Relaxed structures: ZrCoBi

In ZrCoBi, every Zr atom was replaced by Ti or Hf. Each began in the structure of ZrCoBi, and the atoms and the lattice relaxed within its symmetry.

TiCoBi (F-43m), held on the lattice of ZrCoBi, spin-polarized, relaxed in r2SCAN (VASP) (doubtful):
{"group": "F-43m", "cell": {"a": 6.185}, "sites": [["Bi", "4b", 0, 0, 0.5], ["Co", "4c", 0.25, 0.25, 0.25], ["Ti", "4a", 0, 0, 0]]}
